Computed properties of Ga2Al4As2PSb3 (Pm)

Ga2Al4As2PSb3 was built from Ga2Al4As3Sb3 (Pm; itself made from AlAs by substitution) by replacing 33.3% of the As by P in an ordered pattern.

How was it computed?
Structure relaxed by PBEsol in our DFT code. Also run on that structure: the hybrid HSE06 (VASP). Relaxed separately: the machine-learned potential PET-OMat-S.

Computing times, on virtual CPUs of a shared Intel Xeon (Granite Rapids) server
Method | k-points | One run
PBEsol (our DFT code) | 3×6×2 | 81 s on 1 CPU
r2SCAN+D3(BJ) (VASP) | 3×6×2 | not given
HSE06 (VASP) | 2×3×1 | not given
PET-OMat-S | n/a | under 1 s on 1 CPU
One run is the wall time to compute the 12-atom cell from scratch, at fixed geometry with those k-points, plus any analysis of its bands, orbitals and charges, which differs between methods.

The formation energy's elemental references include orthorhombic P.

What does the calculation predict?
Method | Band gap (eV) | Formation energy (eV/atom) | Volume per atom (Å³) | Bulk modulus (GPa)
PBEsol | 0.31 | −0.222 | 25.29 | 62
HSE06 | 1.15 | n/a | n/a | n/a
PET-OMat-S | n/a | −0.256 | 26.28 | 56

In PBEsol the gap is direct; the valence edge is mainly Sb p.

What is known of its stability?
At 0 K, PBEsol finds no imaginary vibration at the zone centre.

Where are the atoms?
The crystal is monoclinic (Pm). Its primitive cell in extended XYZ format, in Å:
12
Lattice="7.1801 0 0.0025 0 4.1517 0 0.0035 0 10.1818" pbc="T T T"
Al 1.209 2.076 7.052
Al 2.373 0 3.305
Al 4.79 0 6.757
Al 6.008 2.076 3.191
Ga 0.124 0 0.001
Ga 3.447 2.076 0.077
P 1.199 2.076 9.439
As 3.565 2.076 2.547
As 0.03 0 2.452
Sb 2.338 0 5.958
Sb 4.783 0 9.382
Sb 6.054 2.076 5.852